Relaxed structures: ZrSeTe

In ZrSeTe, every Se atom was replaced by O or Po. Each began in the structure of ZrSeTe, and the atoms and the lattice relaxed within its symmetry.

ZrSeTe (P63mc), relaxed in r2SCAN+D3(BJ) (VASP):
{"group": "P6_3mc", "cell": {"a": 3.892, "c": 13.199}, "sites": [["Se", "2a", 0, 0, 0.1114], ["Te", "2b", "1/3", "2/3", 0.8599], ["Zr", "2b", "1/3", "2/3", 0.5002]]}

ZrSeTe (P63mc), relaxed in rev-vdW-DF2 (VASP):
{"group": "P6_3mc", "cell": {"a": 3.854, "c": 13.22}, "sites": [["Se", "2a", 0, 0, 0.114], ["Te", "2b", "1/3", "2/3", 0.8573], ["Zr", "2b", "1/3", "2/3", 0.5002]]}

ZrSeTe (P63mc), relaxed in LDA (Quantum ESPRESSO):
{"group": "P6_3mc", "cell": {"a": 3.766, "c": 12.914}, "sites": [["Se", "2a", 0, 0, 0.1168], ["Te", "2b", "1/3", "2/3", 0.8543], ["Zr", "2b", "1/3", "2/3", 0.5004]]}

ZrOTe (P63mc), relaxed in r2SCAN+D3(BJ) (VASP):
{"group": "P6_3mc", "cell": {"a": 3.64, "c": 10.23}, "sites": [["O", "2a", 0, 0, 0.0856], ["Te", "2b", "1/3", "2/3", 0.8433], ["Zr", "2b", "1/3", "2/3", 0.5425]]}

ZrOTe (P63mc), relaxed in rev-vdW-DF2 (VASP):
{"group": "P6_3mc", "cell": {"a": 3.635, "c": 10.307}, "sites": [["O", "2a", 0, 0, 0.0855], ["Te", "2b", "1/3", "2/3", 0.8427], ["Zr", "2b", "1/3", "2/3", 0.5433]]}

ZrOTe (P63mc), relaxed in LDA (Quantum ESPRESSO):
{"group": "P6_3mc", "cell": {"a": 3.579, "c": 10.137}, "sites": [["O", "2a", 0, 0, 0.0847], ["Te", "2b", "1/3", "2/3", 0.8417], ["Zr", "2b", "1/3", "2/3", 0.5451]]}

ZrPoTe (P63mc), relaxed in rev-vdW-DF2 (VASP):
{"group": "P6_3mc", "cell": {"a": 3.954, "c": 14.004}, "sites": [["Po", "2a", 0, 0, 0.126], ["Te", "2b", "1/3", "2/3", 0.8595], ["Zr", "2b", "1/3", "2/3", 0.486]]}
